Crystal record: Cu3Ga2Al (P4/mmm)

Cu3Ga2Al was built from Ni3Ga2Al (P4/mmm) by replacing Ni by Cu.

The geometry is from r2SCAN (our DFT code, 500 eV cutoff) under symmetry constraints. Values from the hybrid HSE06 (our DFT code) follow a separate relaxation.

Computing times, on virtual CPUs of a shared AMD EPYC server
Method | k-points | One run
r2SCAN (our DFT code) | 12×12×4 | 49 s on 1 CPU
r2SCAN-L (VASP) | 12×12×4 | not given
SCAN (VASP) | 12×12×4 | not given
HSE06 (our DFT code) | 10×10×3 | 35 s on 4 CPUs
One run is the wall time to compute the 6-atom cell from scratch, at fixed geometry with those k-points, plus any analysis of its bands, orbitals and charges, which differs between methods.

A machine-learned potential finds that this structure, once disturbed, distorts and gains at least 30 meV per atom. The plasma energy is the unscreened one, from the bands' slopes on the Fermi surface, which was sampled on a fine grid of its own, and not on the k-mesh. It is not the plasmon's energy, which is shifted by transitions between bands. Among metals that have been measured, Drude fits to optical data mostly come within 10% of such values for simple and noble metals. They are up to about 40% lower for transition metals and their compounds, and lower still for strongly correlated ones. The mean over directions is a root mean square, and can be far from the value in any one direction: here the values in the basal plane and along c differ by a factor of up to 1.7. The product ρλ of resistivity and mean free path follows from the Fermi surface alone, which was sampled on a fine grid of its own, and not on the k-mesh. It assumes one mean free path λ for all electrons, and gives neither ρ nor λ by itself. The smaller it is, the less resistivity a thin film's or wire's surfaces add. As a guide to real films it is rough: among metals that have been measured, fits to resistivity against thickness match it for some, and are larger for most, at times tenfold. The mean over directions is a harmonic one, and can be far from the value in any one direction: here the values in the basal plane and along c differ by a factor of up to 2.5. HSE06 tends to make a metal's bands too wide and its moments too large, so a GGA is often nearer to measurement.

data_Cu3Ga2Al
_symmetry_space_group_name_H-M 'P4/mmm'
_symmetry_Int_Tables_number 123
_cell_length_a 3.158
_cell_length_b 3.158
_cell_length_c 8.007
_cell_angle_alpha 90
_cell_angle_beta 90
_cell_angle_gamma 90
loop_
_atom_site_label
_atom_site_fract_x
_atom_site_fract_y
_atom_site_fract_z
Al1 0.5 0.5 0.5
Cu1 0 0 0
Cu2 0 0 0.3362
Ga1 0.5 0.5 0.167

At 0 K, PBEsol in our DFT code finds almost no stiffness against one strain.

Formation energy (eV/atom): r2SCAN gives −0.042, HSE06 gives −0.070
Volume per atom (Å³): r2SCAN gives 13.31, HSE06 gives 13.74
Drude plasma energy (mean over directions), in eV: r2SCAN gives 8.20
Resistivity times mean free path, ρλ (mean over directions), in 10⁻¹⁶ Ω m²: r2SCAN gives 9.20

It has no band gap in r2SCAN. It has none in HSE06 either.